Relaxed structures: Fe4Co2Pt5Ni5

One point defect at a time was put into Fe4Co2Pt5Ni5: Ni-on-Co antisite (next to 4 Fe and 8 Ni); Co-on-Ni antisite (site 4 of 4); Co-on-Pt antisite (next to 4 Fe, 4 Ni and 4 Pt). The perfect cell has 32 atoms. Its lattice was held, and the atoms relaxed.

A neutral Ni-on-Co antisite (next to 4 Fe and 8 Ni) in Fe4Co2Pt5Ni5 (Amm2), 32-atom cell, spin-polarized, relaxed in r2SCAN:
32
Lattice="0 7.5028 0 7.4812 0 0 -3.7406 3.7514 -7.1926" pbc="T T T"
Pt 0 3.751 -5.492
Pt 3.741 3.751 -5.487
Pt -1.87 5.64 -5.437
Pt 1.87 5.64 -5.437
Pt 0 7.503 -5.392
Pt 3.741 7.503 -5.371
Pt -1.87 9.365 -5.437
Pt 1.87 9.365 -5.437
Fe 0 1.823 -3.474
Fe 3.741 1.813 -3.45
Pt 1.87 3.751 -3.459
Pt 5.611 3.751 -3.459
Fe 0 5.68 -3.474
Fe 3.741 5.69 -3.45
Ni 1.864 7.503 -3.493
Ni 5.617 7.503 -3.493
Ni 1.858 1.839 -1.771
Ni 5.623 1.839 -1.771
Ni 1.858 5.664 -1.771
Ni 5.623 5.664 -1.771
Ni 0 7.503 -1.784
Co 3.741 7.503 -1.797
Ni 0 3.751 -1.737
Ni 3.741 3.751 -1.731
Fe 0 1.903 -0.123
Fe 3.741 1.888 -0.141
Co 1.861 3.751 -0.087
Co 5.62 3.751 -0.087
Fe 0 5.6 -0.123
Fe 3.741 5.615 -0.141
Ni 1.873 7.503 -0.115
Ni 5.608 7.503 -0.115

A neutral Ni-on-Co antisite (next to 4 Fe and 8 Ni) in Fe4Co2Pt5Ni5 (Amm2), 32-atom cell, spin-polarized, relaxed in PBEsol:
32
Lattice="0 7.4183 0 7.4285 0 0 -3.7143 3.7092 -7.1299" pbc="T T T"
Pt 0 3.709 -5.427
Pt 3.714 3.709 -5.428
Pt -1.857 5.58 -5.39
Pt 1.857 5.58 -5.39
Pt 0 7.418 -5.36
Pt 3.714 7.418 -5.351
Pt -1.857 9.256 -5.39
Pt 1.857 9.256 -5.39
Ni 1.853 7.418 -3.465
Ni 5.576 7.418 -3.465
Fe 0 1.798 -3.436
Fe 3.714 1.788 -3.42
Pt 1.859 3.709 -3.423
Pt 5.57 3.709 -3.423
Fe 0 5.62 -3.436
Fe 3.714 5.63 -3.42
Ni 0 7.418 -1.771
Co 3.714 7.418 -1.783
Ni 1.854 1.808 -1.75
Ni 5.574 1.808 -1.75
Ni 0 3.709 -1.712
Ni 3.714 3.709 -1.704
Ni 1.854 5.61 -1.75
Ni 5.574 5.61 -1.75
Fe 0 1.873 -0.13
Fe 3.714 1.862 -0.14
Co 1.85 3.709 -0.104
Co 5.579 3.709 -0.104
Fe 0 5.545 -0.13
Fe 3.714 5.556 -0.14
Ni 1.861 7.418 -0.113
Ni 5.568 7.418 -0.113

A neutral Co-on-Ni antisite (site 4 of 4) in Fe4Co2Pt5Ni5 (Amm2), 32-atom cell, spin-polarized, relaxed in r2SCAN:
32
Lattice="0 7.5028 0 7.4812 0 0 -3.7406 3.7514 -7.1926" pbc="T T T"
Pt -0.003 3.751 -5.486
Pt 3.744 3.751 -5.486
Pt 1.87 5.64 -5.446
Pt -1.87 5.65 -5.417
Pt 0.001 7.503 -5.377
Pt 3.74 7.503 -5.377
Pt -1.87 9.356 -5.417
Pt 1.87 9.365 -5.446
Fe 0.001 1.822 -3.454
Fe 3.739 1.822 -3.454
Pt 1.87 3.751 -3.476
Pt 5.611 3.751 -3.455
Fe 0.001 5.681 -3.454
Fe 3.739 5.681 -3.454
Ni 1.87 7.503 -3.493
Ni 5.611 7.503 -3.469
Ni 1.87 1.877 -1.794
Ni 5.611 1.861 -1.77
Ni 1.87 5.626 -1.794
Ni 5.611 5.642 -1.77
Co 0.01 7.503 -1.792
Co 3.731 7.503 -1.792
Ni 0.002 3.751 -1.737
Ni 3.738 3.751 -1.737
Fe 0.025 1.875 -0.138
Fe 3.716 1.875 -0.138
Co 1.87 3.751 -0.082
Co 5.611 3.751 -0.079
Fe 0.025 5.628 -0.138
Fe 3.716 5.628 -0.138
Co 1.87 7.503 -0.124
Ni 5.611 7.503 -0.127

A neutral Co-on-Ni antisite (site 4 of 4) in Fe4Co2Pt5Ni5 (Amm2), 32-atom cell, spin-polarized, relaxed in PBEsol:
32
Lattice="0 7.4183 0 7.4285 0 0 -3.7143 3.7092 -7.1299" pbc="T T T"
Pt -0.001 3.709 -5.421
Pt 3.715 3.709 -5.421
Pt -1.857 5.582 -5.39
Pt 1.857 5.58 -5.393
Pt -0.001 7.418 -5.359
Pt 3.715 7.418 -5.359
Pt -1.857 9.255 -5.39
Pt 1.857 9.257 -5.393
Ni 1.857 7.418 -3.467
Ni 5.571 7.418 -3.456
Fe 0 1.789 -3.425
Fe 3.715 1.789 -3.425
Pt 1.857 3.709 -3.426
Pt 5.571 3.709 -3.417
Fe 0 5.629 -3.425
Fe 3.715 5.629 -3.425
Ni 1.857 1.819 -1.757
Ni 1.857 5.599 -1.757
Co 0.003 7.418 -1.774
Co 3.711 7.418 -1.774
Ni 5.571 1.814 -1.748
Ni 0.001 3.709 -1.705
Ni 3.713 3.709 -1.705
Ni 5.571 5.605 -1.748
Fe 0.013 1.848 -0.136
Fe 3.702 1.848 -0.136
Co 1.857 3.709 -0.11
Co 5.571 3.709 -0.102
Fe 0.013 5.57 -0.136
Fe 3.702 5.57 -0.136
Co 1.857 7.418 -0.125
Ni 5.571 7.418 -0.115

A neutral Co-on-Pt antisite (next to 4 Fe, 4 Ni and 4 Pt) in Fe4Co2Pt5Ni5 (Amm2), 32-atom cell, spin-polarized, relaxed in r2SCAN:
32
Lattice="0 7.5028 0 7.4812 0 0 -3.7406 3.7514 -7.1926" pbc="T T T"
Pt -0.01 3.751 -5.455
Pt 3.751 3.751 -5.455
Pt -1.87 5.631 -5.395
Pt 1.87 5.638 -5.437
Pt -0.003 7.503 -5.373
Pt 3.743 7.503 -5.373
Pt -1.87 9.375 -5.395
Pt 1.87 9.368 -5.437
Fe -0.031 1.856 -3.456
Fe 3.771 1.856 -3.456
Pt 1.87 3.751 -3.458
Co 5.611 3.751 -3.517
Fe -0.031 5.647 -3.456
Fe 3.771 5.647 -3.456
Ni 1.87 7.503 -3.494
Ni 5.611 7.503 -3.474
Ni 1.87 1.861 -1.767
Ni 5.611 1.908 -1.801
Ni -0.043 3.751 -1.774
Ni 3.783 3.751 -1.774
Ni 1.87 5.642 -1.767
Ni 5.611 5.595 -1.801
Co -0.001 7.503 -1.792
Co 3.742 7.503 -1.792
Fe -0.003 1.892 -0.137
Fe 3.743 1.892 -0.137
Co 1.87 3.751 -0.083
Co 5.611 3.751 -0.089
Fe -0.003 5.611 -0.137
Fe 3.743 5.611 -0.137
Ni 1.87 7.503 -0.106
Ni 5.611 7.503 -0.132

A neutral Co-on-Pt antisite (next to 4 Fe, 4 Ni and 4 Pt) in Fe4Co2Pt5Ni5 (Amm2), 32-atom cell, spin-polarized, relaxed in PBEsol:
32
Lattice="0 7.4183 0 7.4285 0 0 -3.7143 3.7092 -7.1299" pbc="T T T"
Pt -0.012 3.709 -5.383
Pt 3.726 3.709 -5.383
Pt 1.857 5.573 -5.389
Pt -0.006 7.418 -5.355
Pt 3.72 7.418 -5.355
Pt 1.857 9.263 -5.389
Pt -1.857 5.57 -5.348
Pt -1.857 9.266 -5.348
Co 5.571 3.709 -3.48
Ni 1.857 7.418 -3.467
Fe -0.032 1.827 -3.428
Fe 3.746 1.827 -3.428
Pt 1.857 3.709 -3.406
Fe -0.032 5.592 -3.428
Fe 3.746 5.592 -3.428
Ni 5.571 7.418 -3.445
Ni 5.571 1.868 -1.781
Ni -0.061 3.709 -1.751
Ni 3.775 3.709 -1.751
Ni 5.571 5.551 -1.781
Co 0 7.418 -1.78
Co 3.715 7.418 -1.78
Ni 1.857 1.81 -1.748
Ni 1.857 5.608 -1.748
Fe -0.001 1.862 -0.135
Fe 3.715 1.862 -0.135
Co 1.857 3.709 -0.118
Co 5.571 3.709 -0.091
Fe -0.001 5.556 -0.135
Fe 3.715 5.556 -0.135
Ni 1.857 7.418 -0.099
Ni 5.571 7.418 -0.13
